Relaxed structures: WReO6

In WReO6, a fraction x of the Re atoms was replaced by Cr. Every composition used one cell of 16 atoms with 2 of these sites, and the atoms and the lattice relaxed.

WCrO6 (P4/mmm), relaxed in PBE (VASP) (doubtful):
{"group": "P4/mmm", "cell": {"a": 5.266, "c": 3.761}, "sites": [["Cr", "1c", 0.5, 0.5, 0], ["O", "1b", 0, 0, 0.5], ["O", "1d", 0.5, 0.5, 0.5], ["O", "4j", 0.2567, 0.2567, 0], ["W", "1a", 0, 0, 0]]}
